Ba2Cu2CS (P-6m2)

This crystal was modelled from Ba2Ag2CS (P-6m2; itself made from BaAgSb by substitution) by replacing Ag by Cu.

The geometry is from r2SCAN (VASP, 520 eV cutoff) under symmetry constraints. Values from PBEsol (Quantum ESPRESSO) and the machine-learned potential PET-MAD-S 1.6 follow a separate relaxation.

Computing times, on virtual CPUs of a shared Intel Xeon server
Method | k-points | One run
r2SCAN (VASP) | 12×12×5 | not given
r2SCAN (GPAW) | 12×12×5 | 3.8 min on 4 CPUs
PBEsol (Quantum ESPRESSO) | 12×12×5 | not given
r2SCAN+rVV10 (VASP) | 12×12×5 | not given
PET-MAD-S 1.6 | n/a | under 1 s on 1 CPU
One run is the wall time to compute the 6-atom cell from scratch, at fixed geometry with those k-points, plus any analysis of its bands, orbitals and charges, which differs between methods.

A machine-learned potential finds that this structure, once disturbed, distorts and gains at least 64 meV per atom. The formation energy's elemental references include diamond-cubic C and the S8 molecule. The density of states is a broadened average over interpolated bands, and can be 20% or more from the value at the Fermi level itself.

Method | Formation energy (eV/atom) | Volume per atom (Å³) | Bulk modulus (GPa) | Density of states at E_F (states/eV per atom)
r2SCAN | −0.269 | 20.75 | n/a | 0.19
PBEsol | −0.180 | 19.89 | n/a | 0.32
PET-MAD-S 1.6 | −0.287 | 20.69 | 58 | n/a

It has no band gap in r2SCAN, and the states at the Fermi level are mainly C p, Cu d and Cu p.

At 0 K, PET-MAD-S 1.6 finds it unstable, with imaginary vibration in a supercell of 24 atoms (down to 28i cm⁻¹).

The crystal is hexagonal (P-6m2). Its primitive cell in extended XYZ format, in Å:
6
Lattice="3.9737 0 0 -1.9868 3.4413 0 0 0 9.1026" pbc="T T T"
C 1.987 1.147 0
S 0 2.294 4.551
Cu 1.987 1.147 4.551
Cu 0 2.294 0
Ba 0 0 7.192
Ba 0 0 1.911